Relaxed structures: EuBi2O4Cl

One point defect at a time was put into EuBi2O4Cl: Eu vacancy; Bi-on-Eu antisite. The perfect cell has 32 atoms. Its lattice was held, and the atoms relaxed.

A neutral Eu vacancy in EuBi2O4Cl (P4/mmm), 32-atom cell, spin-polarized, relaxed in PBEsol:
{"group": "I4/mmm", "cell": {"a": 7.745, "c": 17.801}, "sites": [["Bi", "16m", 0.2455, 0.2455, 0.1403], ["Cl", "4d", 0, 0.5, 0.25], ["Cl", "4e", 0, 0, 0.245], ["Eu", "2b", 0, 0, 0.5], ["Eu", "4c", 0, 0.5, 0], ["O", "16n", 0, 0.2449, 0.4231], ["O", "16n", 0, 0.267, 0.0829]]}

A neutral Bi-on-Eu antisite in EuBi2O4Cl (P4/mmm), 32-atom cell, spin-polarized, relaxed in PBEsol:
{"group": "I4/mmm", "cell": {"a": 7.745, "c": 17.801}, "sites": [["Bi", "2a", 0, 0, 0], ["Bi", "16m", 0.2488, 0.2488, 0.3573], ["Cl", "4d", 0, 0.5, 0.25], ["Cl", "4e", 0, 0, 0.25], ["Eu", "2b", 0, 0, 0.5], ["Eu", "4c", 0, 0.5, 0], ["O", "16n", 0, 0.2492, 0.4201], ["O", "16n", 0, 0.2533, 0.0815]]}
